Relaxed structures from a DFT study of interstitial Zn in As2Te3 (C2/m)

They can include metastable forms and reference structures, such as a clean host or a free molecule. Learned potentials proposed many of the starting structures, and made any amorphous part.

A periodic cell (As20Te30Zn, charge +2), relaxed in r2SCAN+rVV10:
51
Lattice="-0.8559 0 9.9521 7.3066 -10.0542 0.0239 7.3066 10.0542 0.0239" pbc="T T T"
Te 5.42 -2.052 0.349
Te 5.382 2.009 0.341
Te 5.434 6.118 0.278
Te 5.355 -5.986 0.397
Te 12.642 0.075 0.378
As 10.235 -3.896 1.31
As 10.084 0.144 1.29
As 2.829 1.87 1.301
As 2.998 -2.099 1.428
As 10.133 4.025 1.425
Te 7.548 -4.03 2.841
Te 7.421 -0.036 2.761
Te 7.456 4.078 2.784
Te 7.589 -7.991 2.859
Te 7.571 8.047 2.914
Te 3.749 -4.051 3.349
Te 10.91 -1.857 3.323
Te 3.76 -0.001 3.369
Te 10.861 2.037 3.362
Te 3.843 3.965 3.383
As 8.389 1.997 4.215
As 8.609 -6.005 4.318
As 8.474 -2.003 4.32
As 1.341 0.062 4.338
As 8.635 5.957 4.34
Zn 5.739 7.53 4.736
As 4.767 5.396 5.418
As 5.179 1.839 5.73
As 5.345 -5.953 5.808
As 5.25 -2.03 5.754
As 12.711 0.311 5.867
Te 9.886 -4.008 6.648
Te 2.762 -1.993 6.592
Te 10.188 0.122 6.574
Te 2.723 1.978 6.647
Te 10.131 4.065 6.569
Te 6.216 3.93 7.064
Te 6.345 8.276 7.161
Te 6.249 -3.968 7.321
Te 6.242 -0.067 7.284
Te 6.326 -7.834 7.435
As 10.978 -1.918 8.447
As 3.579 -0.051 8.546
As 3.524 -4.06 8.55
As 10.92 2.072 8.62
As 3.592 3.969 8.62
Te 8.332 2.113 9.542
Te 8.405 -1.985 9.552
Te 1.045 -0.035 9.629
Te 8.322 6.071 9.621
Te 8.39 -6.016 9.677

A periodic cell (As20Te30Zn), relaxed in r2SCAN+rVV10:
51
Lattice="-0.8559 0 9.9521 7.3066 -10.0542 0.0239 7.3066 10.0542 0.0239" pbc="T T T"
Te 5.42 -6.088 0.345
Te 5.49 -2.052 0.261
Te 12.762 -0.044 0.319
Te 5.426 1.988 0.341
Te 5.464 6.001 0.297
As 2.82 2.011 1.341
As 10.121 3.941 1.361
As 10.276 -3.958 1.494
As 3.006 -2.05 1.486
As 10.271 -0.143 1.493
Te 7.515 -4.157 2.643
Te 7.513 0.053 2.645
Te 7.642 -8.141 2.872
Te 7.639 4.034 2.875
Te 7.794 8.003 2.908
Te 11.37 -2.044 3.186
Te 3.943 -4.08 3.37
Te 3.943 -0.02 3.376
Te 11.091 1.917 3.384
Te 3.781 4.029 3.357
As 7.35 -2.052 4.228
As 8.62 -6.048 4.256
As 8.622 1.944 4.257
As 1.508 -0.032 4.376
As 8.818 5.979 4.4
Zn 9.614 -2.054 5.048
As 4.833 -2.051 5.459
As 5.151 -6.069 5.649
As 12.458 0.02 5.74
As 5.149 1.967 5.652
As 5.151 5.932 5.718
Te 2.694 1.983 6.566
Te 10.002 3.976 6.581
Te 9.963 -4.106 6.655
Te 9.964 0.003 6.658
Te 2.445 -2.051 6.777
Te 6.137 -3.999 6.994
Te 6.135 -0.1 6.995
Te 6.253 -8.095 7.143
Te 6.248 3.993 7.146
Te 6.152 8.002 7.131
As 3.582 -4.012 8.511
As 3.58 -0.088 8.507
As 10.895 -2.052 8.571
As 10.985 2.038 8.711
As 3.682 3.918 8.694
Te 8.377 -2.053 9.649
Te 8.396 1.993 9.648
Te 8.399 -6.09 9.655
Te 1.095 -0.072 9.7
Te 8.404 6.023 9.725

A periodic cell (As20Te30Zn, charge -2), relaxed in r2SCAN+rVV10:
51
Lattice="-0.8559 0 9.9521 7.3066 -10.0542 0.0239 7.3066 10.0542 0.0239" pbc="T T T"
Te 5.492 -6.16 0.303
Te 5.548 -2.051 0.267
Te 5.519 2.058 0.324
Te 5.364 6.024 0.337
Te 12.661 -0.053 0.363
As 2.954 1.934 1.343
As 10.223 4.015 1.332
As 3.051 -2.043 1.397
As 10.142 -4.048 1.58
As 10.138 -0.085 1.623
Te 7.502 -4.616 2.802
Te 7.513 0.463 2.811
Te 7.715 -8.27 2.933
Te 7.697 4.213 2.903
Te 7.757 8.021 2.89
Te 11.221 -2.049 3.257
Te 4.029 -4.064 3.351
Te 4.031 -0.035 3.351
Te 11.16 2.01 3.414
Te 3.883 3.961 3.389
As 7.329 -2.085 3.761
As 1.579 -0.133 4.343
As 8.746 -6.308 4.404
As 8.697 2.224 4.36
As 8.879 6.102 4.358
Zn 9.346 -2.063 5.064
As 5.274 -2.08 5.294
As 5.139 -6.089 5.636
As 12.261 0.024 5.68
As 5.173 1.975 5.651
As 4.98 5.937 5.677
Te 9.76 0.021 6.641
Te 2.739 1.916 6.612
Te 10.017 4.037 6.629
Te 9.783 -4.122 6.651
Te 2.467 -2.047 6.808
Te 6.203 -4.018 6.998
Te 6.214 -0.105 6.997
Te 6.17 -8.154 7.082
Te 6.192 4.065 7.098
Te 6.002 8.022 7.07
As 3.648 -3.938 8.411
As 3.666 -0.182 8.404
As 10.794 -2.038 8.698
As 10.92 2.006 8.701
As 3.647 3.934 8.685
Te 8.383 2.067 9.649
Te 8.414 -6.166 9.663
Te 1.174 -0.065 9.662
Te 8.465 6.039 9.68
Te 8.284 -2.052 9.814

A periodic cell (As20Te30Zn, charge -1, atomic moments summing to 0.6 μB), relaxed in r2SCAN+rVV10:
51
Lattice="-0.8559 0 9.9521 7.3066 -10.0542 0.0239 7.3066 10.0542 0.0239" pbc="T T T"
Te 5.465 -6.118 0.331
Te 5.536 -2.054 0.266
Te 12.713 -0.061 0.342
Te 5.484 2.017 0.335
Te 5.409 6.017 0.317
As 2.889 1.961 1.332
As 10.175 3.992 1.346
As 3.048 -2.045 1.44
As 10.219 -4.009 1.541
As 10.219 -0.106 1.557
Te 7.502 -4.329 2.715
Te 7.499 0.216 2.713
Te 7.754 8.01 2.841
Te 7.666 -8.206 2.862
Te 7.653 4.125 2.864
Te 11.288 -2.055 3.227
Te 3.945 -4.069 3.364
Te 3.95 -0.027 3.37
Te 11.114 1.977 3.398
Te 3.814 3.979 3.369
As 7.315 -2.059 4.052
As 8.661 -6.177 4.277
As 1.487 -0.089 4.312
As 8.647 2.081 4.266
As 8.793 6.053 4.337
Zn 9.495 -2.061 5.082
As 4.995 -2.061 5.448
As 5.176 -6.09 5.664
As 12.369 0.024 5.723
As 5.193 1.987 5.671
As 5.074 5.93 5.71
Te 9.864 0.02 6.65
Te 2.744 1.945 6.585
Te 10.036 4.008 6.604
Te 9.874 -4.129 6.656
Te 2.503 -2.046 6.806
Te 6.189 -4.004 7.002
Te 6.2 -0.107 6.996
Te 6.226 -8.124 7.135
Te 6.238 4.03 7.145
Te 6.084 8.01 7.102
As 3.634 -3.979 8.474
As 3.647 -0.128 8.469
As 10.828 -2.049 8.65
As 10.951 2.021 8.722
As 3.661 3.923 8.7
Te 8.402 -6.14 9.652
Te 8.33 -2.054 9.742
Te 1.152 -0.069 9.655
Te 8.392 2.032 9.652
Te 8.446 6.035 9.682

A periodic cell (As20Te30Zn, charge +1, atomic moments summing to 0.6 μB), relaxed in r2SCAN+rVV10:
51
Lattice="-0.8559 0 9.9521 7.3066 -10.0542 0.0239 7.3066 10.0542 0.0239" pbc="T T T"
Te 5.421 6.102 0.346
Te 5.32 -5.968 0.35
Te 5.352 -2.024 0.369
Te 12.696 0.084 0.362
Te 5.324 1.988 0.415
As 10.194 -3.929 1.312
As 10.18 0.077 1.342
As 2.742 1.958 1.275
As 10.093 4.038 1.376
As 2.95 -1.99 1.494
Te 7.457 -3.972 2.742
Te 7.437 -7.965 2.763
Te 7.436 -0.031 2.755
Te 7.462 4.022 2.82
Te 7.468 8.025 2.9
Te 3.675 4.01 3.241
Te 3.707 -4.024 3.326
Te 10.91 -1.944 3.37
Te 3.599 0.062 3.365
Te 10.921 2.025 3.356
As 8.504 -5.976 4.19
As 8.461 1.971 4.236
As 8.429 -2.002 4.276
As 1.157 0.086 4.266
As 8.618 5.942 4.343
Zn 5.727 7.319 4.823
As 4.986 5.084 5.425
As 5.28 -5.919 5.779
As 5.269 -1.988 5.783
As 12.706 0.306 5.83
As 5.484 1.962 5.961
Te 10.165 -4.058 6.617
Te 2.758 -1.943 6.554
Te 10.196 0.069 6.576
Te 2.928 2.023 6.587
Te 10.078 4.067 6.568
Te 6.398 8.303 7.143
Te 6.237 -3.957 7.302
Te 6.298 -7.814 7.367
Te 6.319 -0.12 7.407
Te 6.429 3.919 7.477
As 11.033 -1.952 8.432
As 3.474 -4 8.551
As 3.562 0.023 8.556
As 10.893 2.057 8.591
As 3.642 4.015 8.621
Te 8.442 -1.98 9.511
Te 8.376 -5.978 9.565
Te 1.019 0.007 9.562
Te 8.317 2.036 9.571
Te 8.287 6.081 9.633

A periodic cell (As20Te30Zn, charge +2), relaxed in r2SCAN+rVV10:
51
Lattice="-0.8559 0 9.9521 7.3066 -10.0542 0.0239 7.3066 10.0542 0.0239" pbc="T T T"
Te 5.71 6.017 0.126
Te 5.381 -6.028 0.406
Te 5.39 -2.065 0.409
Te 12.722 0.039 0.388
Te 5.435 1.927 0.368
As 9.322 -4.06 1.006
As 2.851 -2.105 1.409
As 10.146 4.077 1.431
As 10.235 0.163 1.486
As 2.944 1.801 1.457
Zn 11.455 -4.043 2.178
Te 7.431 4.013 2.714
Te 7.434 8.015 2.71
Te 7.53 -8.068 2.836
Te 7.523 -0.021 2.855
Te 7.547 -4.052 2.993
Te 3.586 -4.042 3.409
Te 3.623 -0.087 3.389
Te 10.919 2.059 3.406
Te 11.175 -1.859 3.516
Te 3.881 3.828 3.497
As 1.122 -0.083 4.227
As 8.39 6.015 4.222
As 8.424 2.054 4.258
As 8.685 -6.178 4.367
As 8.683 -1.912 4.381
As 5.408 -6.008 5.835
As 5.421 -2.09 5.837
As 12.519 0.02 5.764
As 5.245 1.952 5.755
As 5.267 6.014 5.768
Te 10.113 -4.045 6.631
Te 2.917 -2.046 6.566
Te 10.041 0.007 6.613
Te 2.769 1.957 6.604
Te 10.208 4.019 6.59
Te 6.297 -8.078 7.28
Te 6.31 -0.025 7.289
Te 6.212 3.95 7.269
Te 6.195 8.089 7.26
Te 6.398 -4.054 7.379
As 3.641 -4.047 8.571
As 10.908 -2.018 8.579
As 3.635 -0.095 8.589
As 10.921 2.062 8.618
As 3.616 3.98 8.555
Te 8.172 -6.214 9.496
Te 8.16 -1.897 9.511
Te 1.095 -0.049 9.611
Te 8.384 2.017 9.637
Te 8.418 6.016 9.551

A periodic cell (As20Te30Zn, charge +2), relaxed in r2SCAN+rVV10:
51
Lattice="-0.8559 0 9.9521 7.3066 -10.0542 0.0239 7.3066 10.0542 0.0239" pbc="T T T"
Te 5.465 -6.037 0.332
Te 5.468 -2.01 0.336
Te 12.673 0.025 0.392
Te 5.369 1.991 0.371
Te 5.393 6.033 0.389
As 10.074 -4.023 1.237
As 2.991 -2.061 1.374
As 10.141 0.105 1.407
As 2.837 1.904 1.384
As 10.294 4.07 1.397
Te 7.445 -4.023 2.683
Te 7.43 -8.033 2.764
Te 7.433 -0.015 2.762
Te 7.549 4.118 2.802
Te 7.552 7.944 2.801
Zn 5.371 6.032 3.217
Te 3.848 -4.023 3.345
Te 10.94 -1.901 3.45
Te 3.605 0.008 3.423
Te 10.908 2.001 3.443
Te 3.642 3.908 3.424
As 8.428 -5.986 4.214
As 8.424 -2.063 4.218
As 1.122 0.007 4.231
As 8.428 1.998 4.256
As 8.742 6.029 4.327
As 5.304 -6.028 5.746
As 12.563 0.016 5.748
As 5.269 1.998 5.729
As 5.312 -2.011 5.753
As 5.22 6.031 5.871
Te 10.024 -4.021 6.605
Te 2.826 -2.006 6.576
Te 2.796 1.998 6.631
Te 10.125 4.017 6.598
Te 10.089 0.009 6.654
Te 6.279 -8.048 7.237
Te 6.303 -4.024 7.243
Te 6.292 0.007 7.245
Te 6.282 3.989 7.233
Te 6.275 8.078 7.228
As 3.613 -4.022 8.499
As 3.563 3.921 8.535
As 10.869 -1.91 8.562
As 3.636 0.009 8.557
As 10.93 2 8.579
Te 8.352 -6.054 9.593
Te 8.35 -1.995 9.592
Te 1.103 -0.06 9.6
Te 8.4 2.071 9.624
Te 8.415 6.031 9.623

A periodic cell (As20Te30Zn, charge +1, atomic moments summing to 0.6 μB), relaxed in r2SCAN+rVV10:
51
Lattice="-0.8559 0 9.9521 7.3066 -10.0542 0.0239 7.3066 10.0542 0.0239" pbc="T T T"
Te 5.362 -6.034 0.428
Te 5.376 -2.079 0.414
Te 12.687 0.061 0.42
Te 5.539 6.199 0.542
Te 5.54 1.82 0.56
As 2.793 -2.092 1.364
As 10.104 0.09 1.388
As 10.268 -3.953 1.547
As 2.936 1.916 1.493
As 10.163 4.031 1.492
Te 7.489 -8.031 2.728
Te 7.427 -0.005 2.73
Te 7.382 4.014 2.679
Te 7.391 8.041 2.684
Te 7.511 -4.033 2.761
Te 3.556 -4.028 3.408
Te 10.932 -1.992 3.44
Te 3.577 -0.048 3.403
Te 10.889 2.02 3.425
Te 3.68 3.997 3.383
As 8.501 -6.042 4.242
As 1.08 -0.028 4.197
As 8.383 2.024 4.195
As 8.347 6.025 4.177
As 8.44 -1.995 4.253
As 5.372 1.895 5.74
As 5.293 6.118 5.692
As 5.506 -6.037 5.851
As 5.532 -2.037 5.856
As 12.778 0.025 5.853
Te 2.787 1.854 6.42
Te 10.031 -3.914 6.462
Te 3.01 -2.019 6.532
Te 10.268 -0.001 6.578
Te 10.282 4.023 6.567
Te 6.346 4.021 7.072
Te 6.442 0.007 7.33
Te 6.392 8.008 7.251
Te 6.417 -8.04 7.386
Te 6.437 -4.048 7.405
As 2.597 3.991 7.987
As 3.63 -4.069 8.541
As 3.688 -0.13 8.647
As 10.926 2.06 8.559
As 10.978 -1.891 8.676
Zn 4.724 4.005 9.128
Te 1.131 -0.034 9.592
Te 8.391 2.062 9.595
Te 8.397 5.97 9.574
Te 8.432 -2.001 9.652
Te 7.977 -6.042 9.815

A periodic cell (As20Te30Zn, charge +1, atomic moments summing to 0.6 μB), relaxed in r2SCAN+rVV10:
51
Lattice="-0.8559 0 9.9521 7.3066 -10.0542 0.0239 7.3066 10.0542 0.0239" pbc="T T T"
Te 5.374 -6.049 0.329
Te 5.363 -2.048 0.351
Te 12.683 0.016 0.361
Te 5.435 2.016 0.379
Te 5.359 6.075 0.358
As 10.105 -3.93 1.312
As 2.807 -2.096 1.292
As 2.929 2.013 1.378
As 10.203 0.044 1.497
As 10.193 3.972 1.482
Te 7.498 -8.042 2.71
Te 7.45 -4.011 2.784
Te 7.457 8.036 2.788
Te 7.51 0.026 2.914
Te 7.511 4.003 2.914
Te 11.174 2.013 3.295
Te 3.697 -0.068 3.401
Te 3.689 4.096 3.4
Te 3.712 -4.02 3.458
Te 11.008 -2.014 3.478
As 8.46 -6.015 4.206
As 1.161 -0.014 4.183
As 8.532 -2.027 4.306
As 8.541 6.052 4.308
As 8.675 2.014 4.363
Zn 3.985 2.017 4.92
As 5.042 -6.03 5.668
As 5.184 -2.043 5.729
As 12.353 0.003 5.693
As 6.276 2.014 5.766
As 5.212 6.059 5.753
Te 10.064 -4.056 6.645
Te 2.74 -1.967 6.627
Te 9.908 -0.01 6.653
Te 9.905 4.032 6.657
Te 2.382 2.015 6.895
Te 6.039 -8.042 7.172
Te 6.156 -4.079 7.18
Te 6.163 8.112 7.193
Te 6.332 -0.084 7.34
Te 6.337 4.102 7.362
As 3.567 0.042 8.527
As 3.56 3.987 8.53
As 3.595 -4.015 8.58
As 10.9 -2.017 8.605
As 10.792 2.009 8.558
Te 8.336 -2.015 9.647
Te 8.37 -6.018 9.678
Te 1.069 -0.016 9.651
Te 8.299 2.011 9.748
Te 8.341 6.039 9.655

A periodic cell (As20Te30Zn), relaxed in r2SCAN+rVV10:
51
Lattice="-0.8559 0 9.9521 7.3066 -10.0542 0.0239 7.3066 10.0542 0.0239" pbc="T T T"
Te 5.315 -2.034 0.338
Te 5.321 1.94 0.328
Te 5.345 5.994 0.317
Te 5.314 -6.008 0.433
Te 12.678 -0.032 0.402
As 10.131 -0.045 1.309
As 10.041 4.027 1.254
As 10.15 -4.081 1.375
As 2.796 1.957 1.375
As 2.903 -2.106 1.456
Te 7.342 3.988 2.638
Te 7.399 -0.112 2.693
Te 7.495 -8.043 2.848
Te 7.445 -4.005 2.84
Te 7.432 8.07 2.876
Te 10.812 2.018 3.201
Te 3.7 -0.028 3.312
Te 3.654 4.018 3.34
Te 3.531 -4.108 3.367
Te 10.921 -2.011 3.362
As 8.363 1.968 4.113
As 8.369 5.918 4.22
As 8.524 -6.025 4.291
As 8.439 -1.996 4.284
As 1.321 0.067 4.329
Zn 13.015 -1.197 4.884
As 12.455 1.13 5.392
As 5.284 -2.047 5.785
As 5.241 1.902 5.771
As 5.35 5.75 5.793
As 5.56 -6.135 5.972
Te 2.768 -2.085 6.534
Te 10.296 0.112 6.529
Te 2.731 1.976 6.54
Te 10.296 3.991 6.542
Te 10.149 -4.054 6.583
Te 6.385 7.778 7.134
Te 6.235 -0.061 7.281
Te 6.253 3.807 7.338
Te 6.348 -3.917 7.388
Te 6.492 -8.018 7.591
As 10.975 -2.043 8.441
As 3.581 -4.103 8.519
As 3.467 -0.065 8.535
As 10.966 1.966 8.587
As 3.546 3.986 8.59
Te 8.392 -2.05 9.493
Te 8.378 1.946 9.492
Te 8.319 6.016 9.511
Te 8.299 -6.038 9.633
Te 0.981 -0.051 9.62

A periodic cell (As20Te30Zn), relaxed in r2SCAN+rVV10:
51
Lattice="-0.8559 0 9.9521 7.3066 -10.0542 0.0239 7.3066 10.0542 0.0239" pbc="T T T"
Te 5.316 -6.02 0.223
Te 5.321 -1.965 0.388
Te 12.631 -0.021 0.417
Te 5.401 2.054 0.376
Te 5.403 6.015 0.373
As 10.051 4.034 1.16
As 2.624 -1.905 1.349
As 9.933 -0.084 1.364
As 10.196 -4.04 1.509
As 2.881 2.058 1.487
Te 7.595 -8.039 2.932
Te 7.612 -4 2.92
Te 7.523 0.015 2.897
Te 7.517 8.056 2.897
Te 7.566 4.031 3.114
Te 3.748 -0.052 3.343
Te 3.796 -3.886 3.383
Te 11.057 -1.94 3.362
Te 11.101 1.884 3.403
Te 3.798 4.033 3.359
As 5.329 -6.008 3.634
As 8.595 -1.916 4.332
As 1.286 -0.072 4.309
As 8.693 -6.015 4.409
As 8.782 2.215 4.645
As 8.786 5.843 4.648
As 5.244 -1.954 5.755
As 12.541 -0.036 5.772
As 5.141 2.025 5.77
As 5.131 6.036 5.762
Zn 5.089 -6.019 6.026
Te 9.789 4.035 6.507
Te 2.749 -1.955 6.619
Te 10.049 -0.033 6.643
Te 2.675 2.011 6.636
Te 9.974 -4 6.668
Te 6.196 -8.101 7.23
Te 6.204 -3.944 7.236
Te 6.186 0.059 7.279
Te 6.107 4.036 7.275
Te 6.174 8.001 7.27
As 3.681 -3.816 8.581
As 3.561 0.05 8.64
As 10.98 1.827 8.607
As 3.499 4.029 8.568
As 10.863 -2.037 8.67
Te 0.975 0.071 9.639
Te 8.301 2.001 9.581
Te 8.305 6.066 9.58
Te 8.278 -2.059 9.665
Te 8.296 -6.021 9.755

A periodic cell (As20Te30Zn, charge +2), relaxed in r2SCAN+rVV10:
51
Lattice="-0.8559 0 9.9521 7.3066 -10.0542 0.0239 7.3066 10.0542 0.0239" pbc="T T T"
Te 5.391 -6.032 0.403
Te 5.39 -2.09 0.413
Te 12.701 0.068 0.417
Te 5.554 1.792 0.58
Te 5.548 6.221 0.557
As 2.811 -2.105 1.379
As 10.128 0.096 1.402
As 10.272 -3.927 1.529
As 2.946 1.887 1.48
As 10.186 4.027 1.524
Te 7.473 -8.034 2.698
Te 7.494 -4.03 2.731
Te 7.446 0.003 2.732
Te 7.432 4.012 2.685
Te 7.407 8.035 2.686
Te 3.581 -4.02 3.428
Te 3.563 -0.024 3.425
Te 10.923 2.015 3.442
Te 3.682 4 3.381
Te 10.921 -2.016 3.455
As 8.495 -6.042 4.219
As 8.417 -2.002 4.235
As 1.054 -0.017 4.183
As 8.418 2.017 4.215
As 8.376 6.03 4.196
As 5.26 1.936 5.709
As 5.203 6.08 5.667
As 5.472 -6.036 5.836
As 5.491 -2.038 5.836
As 12.742 0.02 5.835
Te 9.956 -3.919 6.523
Te 2.978 -2 6.542
Te 2.689 1.867 6.485
Te 10.238 -0.017 6.585
Te 10.253 4.024 6.587
Te 6.34 4.017 7.032
Te 6.345 7.974 7.204
Te 6.383 0.047 7.268
Te 6.386 -8.047 7.368
Te 6.404 -4.043 7.393
As 2.781 4 8.029
As 3.621 -4.079 8.553
As 10.921 2.069 8.57
As 10.985 -1.873 8.675
As 3.691 -0.152 8.651
Zn 4.908 4.001 9.218
Te 8.082 -6.043 9.644
Te 1.138 -0.057 9.61
Te 8.399 2.051 9.625
Te 8.4 5.98 9.609
Te 8.443 -1.975 9.665

A periodic cell (As20Te30Zn), relaxed in r2SCAN+rVV10:
51
Lattice="-0.8559 0 9.9521 7.3066 -10.0542 0.0239 7.3066 10.0542 0.0239" pbc="T T T"
Te 5.535 6.013 0.27
Te 5.43 -6.014 0.398
Te 5.443 -2.08 0.396
Te 12.761 -0.006 0.427
Te 5.464 1.977 0.4
As 8.621 -4.051 0.894
As 2.91 -2.06 1.4
As 2.945 1.919 1.447
As 10.201 4.029 1.428
As 10.237 0.043 1.475
Zn 10.819 -4.05 1.921
Te 7.434 4.022 2.68
Te 7.44 8.01 2.671
Te 7.526 -8.033 2.8
Te 7.516 -0.062 2.809
Te 3.58 -4.044 3.448
Te 3.623 -0.047 3.388
Te 10.918 2.015 3.405
Te 11.071 -1.95 3.487
Te 3.778 3.911 3.469
Te 7.321 -4.052 3.565
As 1.113 -0.059 4.166
As 8.412 2.024 4.19
As 8.383 6.018 4.197
As 8.656 -6.217 4.487
As 8.651 -1.884 4.492
As 5.383 6.014 5.749
As 12.626 -0.009 5.774
As 5.332 1.981 5.752
As 5.412 -6.066 5.864
As 5.421 -2.028 5.867
Te 10.218 -4.043 6.61
Te 2.923 -2.022 6.574
Te 10.145 0.027 6.628
Te 2.854 1.941 6.614
Te 10.219 3.992 6.597
Te 6.399 3.97 7.187
Te 6.393 8.059 7.183
Te 6.371 -8.126 7.304
Te 6.38 0.036 7.301
Te 6.376 -4.05 7.365
As 3.617 -4.047 8.564
As 11 -2.044 8.582
As 3.66 -0.05 8.618
As 10.947 2.016 8.644
As 3.701 4.014 8.554
Te 8.363 -6.194 9.362
Te 8.355 -1.899 9.365
Te 1.124 -0.034 9.611
Te 8.412 2 9.635
Te 8.395 6.014 9.589

A periodic cell (As20Te30Zn, charge +1, atomic moments summing to 0.6 μB), relaxed in r2SCAN+rVV10:
51
Lattice="-0.8559 0 9.9521 7.3066 -10.0542 0.0239 7.3066 10.0542 0.0239" pbc="T T T"
Te 5.619 6.012 0.19
Te 5.406 -6.018 0.397
Te 5.414 -2.07 0.398
Te 12.745 0.019 0.404
Te 5.451 1.948 0.382
As 8.893 -4.053 0.988
As 2.876 -2.083 1.401
As 10.173 4.053 1.43
As 10.245 0.105 1.494
As 2.95 1.858 1.459
Zn 11.081 -4.041 2.001
Te 7.434 4.018 2.688
Te 7.435 8.011 2.673
Te 7.534 -8.043 2.834
Te 7.53 -0.052 2.859
Te 3.578 -4.044 3.427
Te 7.399 -4.045 3.395
Te 3.617 -0.076 3.387
Te 10.923 2.044 3.408
Te 11.158 -1.912 3.493
Te 3.85 3.878 3.47
As 1.109 -0.078 4.193
As 8.42 2.046 4.226
As 8.38 6.019 4.203
As 8.704 -6.216 4.456
As 8.716 -1.878 4.477
As 5.287 1.969 5.738
As 5.403 -6.035 5.843
As 5.408 -2.059 5.846
As 12.579 -0.001 5.761
As 5.331 6.01 5.756
Te 10.168 -4.045 6.624
Te 2.907 -2.04 6.572
Te 10.092 0.022 6.607
Te 2.803 1.945 6.589
Te 10.206 4.009 6.595
Te 6.321 3.951 7.21
Te 6.307 8.071 7.208
Te 6.333 -8.101 7.281
Te 6.349 0.008 7.279
Te 6.385 -4.048 7.361
As 3.658 3.995 8.549
As 3.619 -4.045 8.559
As 10.954 -2.033 8.576
As 3.648 -0.082 8.609
As 10.941 2.049 8.641
Te 8.281 -6.217 9.416
Te 8.271 -1.881 9.429
Te 1.11 -0.042 9.613
Te 8.407 2.006 9.644
Te 8.406 6.012 9.564

A periodic cell (As40Te60Zn, charge +2), relaxed in r2SCAN+rVV10:
101
Lattice="-14.6132 0 -0.0479 -6.4507 10.0542 -9.9761 -6.4507 -10.0542 -9.9761" pbc="T T T"
Te -14.822 0.049 -19.624
As -17.39 0.055 -18.535
Te -12.651 -2.018 -17.096
Te -19.955 0.019 -17.082
Te -12.661 1.999 -17.134
Te -16.473 -2.015 -16.593
Te -23.73 -0.009 -16.612
Te -16.412 2.01 -16.601
As -11.566 -4.021 -15.561
As -11.61 -0.024 -15.638
As -18.849 2.012 -15.556
As -11.602 4.011 -15.636
As -18.904 -2.001 -15.546
As -15.109 -4.036 -14.38
As -22.41 -2.04 -14.399
As -22.428 1.933 -14.429
As -15.044 4.009 -14.356
As -15.05 -0.007 -14.34
Te -17.512 -0.009 -13.356
Te -10.333 1.896 -13.417
Te -17.49 4.01 -13.358
Te -10.351 6.121 -13.418
Te -10.266 -6.039 -13.343
Te -17.55 -4.025 -13.342
Te -10.236 -1.998 -13.309
Te -21.216 4.011 -13.02
Te -14.029 -6.041 -12.876
Te -21.347 -4.045 -12.881
Te -21.315 -0.023 -12.905
Te -14.005 -2.034 -12.848
Te -13.988 1.994 -12.823
Te -13.99 6.028 -12.823
As -10.061 4.011 -11.863
As -9.348 -8.022 -11.398
As -16.616 -6.044 -11.42
As -9.344 -4.063 -11.396
As -16.609 -2.03 -11.408
As -16.598 2.001 -11.398
As -16.603 6.023 -11.397
As -9.283 -0.115 -11.305
As -9.285 8.139 -11.308
Zn -7.895 4.017 -10.704
Te -11.886 -8.033 -10.298
Te -19.156 -6.041 -10.332
Te -11.884 -4.052 -10.302
Te -19.154 -2.021 -10.335
Te -11.834 -0.03 -10.268
Te -19.138 2.001 -10.325
Te -12.086 4.01 -10.28
Te -19.141 6.02 -10.324
Te -11.838 8.056 -10.268
Te -15.654 -8.052 -9.683
Te -8.367 -6.041 -9.654
Te -15.649 -4.037 -9.678
Te -15.643 -0.009 -9.669
Te -15.662 4.017 -9.655
Te -15.648 8.039 -9.674
Te -8.368 -2.075 -9.642
Te -8.22 1.792 -9.424
Te -8.226 6.242 -9.428
As -18.185 -8.052 -8.624
As -10.899 -6.038 -8.551
As -18.178 -4.042 -8.616
As -10.935 -2.078 -8.563
As -18.19 0.011 -8.632
As -18.18 4.021 -8.555
As -18.192 8.027 -8.624
As -10.837 1.939 -8.494
As -10.848 6.102 -8.491
Te -6.207 -4.028 -7.151
Te -13.497 -6.039 -7.089
Te -13.503 -2.038 -7.109
Te -6.197 -0.009 -7.117
Te -13.489 2.009 -7.101
Te -6.199 4.016 -7.088
Te -13.491 6.027 -7.096
Te -17.294 -6.048 -6.668
Te -9.963 -4.039 -6.625
Te -17.271 -2.024 -6.618
Te -10.021 -0.01 -6.616
Te -17.282 2.001 -6.64
Te -9.96 4.015 -6.593
Te -17.282 6.03 -6.645
As -5.157 -2.004 -5.656
As -12.402 -4.029 -5.585
As -12.454 -0.014 -5.575
As -5.116 2.001 -5.582
As -12.406 4.018 -5.573
As -16.01 -3.958 -4.482
As -8.611 -2.028 -4.367
As -15.971 0.009 -4.429
As -8.665 2.007 -4.409
As -15.974 4.009 -4.432
Te -11.072 -2.025 -3.381
Te -11.105 2 -3.367
Te -3.795 -0.027 -3.334
Te -14.88 -2.015 -2.947
Te -7.562 0.001 -2.878
Te -14.899 2.013 -2.902
As -10.165 -0.006 -1.442
Te -12.71 -0.017 -0.366
